Relaxed structures: IrCoSi2

One point defect at a time was put into IrCoSi2: Si-on-Co antisite; Ir vacancy. The perfect cell has 32 atoms. Its lattice was held, and the atoms relaxed.

A neutral Si-on-Co antisite in IrCoSi2 (P21), 32-atom cell, relaxed in PBEsol (VASP):
32
Lattice="-4.5943 -4.5575 4.5788 -4.5943 4.5575 -4.5788 -4.5943 -4.5662 -4.5789" pbc="T T T"
Ir -10.792 -2.71 -6.129
Ir -6.165 -2.737 -6.119
Ir -6.209 1.83 -6.109
Si -8.475 -2.763 -5.253
Co -7.585 -0.392 -5.269
Co -5.118 0.397 -3.984
Co -9.91 -4.179 -3.859
Co -5.325 -4.171 -3.862
Si -6.143 -1.772 -3.906
Si -6.164 2.817 -3.88
Si -10.759 -1.885 -3.84
Si -7.577 -4.111 -3.258
Si -12.148 -4.183 -3.079
Si -7.469 0.441 -3.126
Ir -3.931 -1.892 -3.02
Ir -8.468 -1.727 -3.025
Ir -3.88 2.742 -2.998
Si -3.045 0.385 -2.867
Si -9.995 -4.969 -1.587
Ir -6.284 -2.854 -1.593
Si -5.134 -4.96 -1.505
Si -5.292 -0.412 -1.513
Si -8.458 -7.482 -0.673
Si -8.536 -2.549 -0.69
Co -7.536 -0.441 -0.727
Co -3.084 -0.443 -0.736
Si -7.607 -4.865 -0.602
Si -3.909 -2.814 -0.629
Co -5.594 -4.234 0.652
Si -6.161 -1.829 0.676
Ir -3.869 -1.786 1.603
Si -5.31 -4.956 3.066

A neutral Ir vacancy in IrCoSi2 (P21), 32-atom cell, relaxed in PBEsol (VASP):
31
Lattice="-4.5943 -4.5575 4.5788 -4.5943 4.5575 -4.5788 -4.5943 -4.5662 -4.5789" pbc="T T T"
Si -8.478 -2.766 -5.286
Co -7.58 -0.422 -5.242
Co -9.902 -4.063 -4.013
Co -5.301 -4.108 -3.963
Si -10.757 -1.862 -3.927
Si -6.17 -1.83 -3.918
Si -6.205 2.701 -3.881
Co -5.29 0.465 -3.848
Si -12.204 -4.155 -3.103
Si -7.558 -4.162 -3.131
Ir -8.492 -1.789 -2.992
Ir -3.963 -1.821 -2.96
Si -7.492 0.453 -2.98
Ir -4.034 2.779 -2.918
Ir -10.823 -7.298 -1.64
Ir -10.787 -2.799 -1.596
Ir -6.249 -2.795 -1.56
Si -5.4 -0.261 -1.592
Si -9.859 -4.987 -1.453
Si -5.332 -4.99 -1.435
Si -8.357 -7.365 -0.738
Si -3.883 -2.781 -0.679
Co -7.553 -0.408 -0.689
Co -3.008 -0.443 -0.709
Co -7.535 -5.115 -0.639
Si -8.469 -2.75 -0.646
Co -5.307 -4.121 0.721
Si -6.133 -1.769 0.668
Si -7.613 -4.175 1.512
Ir -3.86 -1.799 1.625
Si -5.321 -4.97 3.068
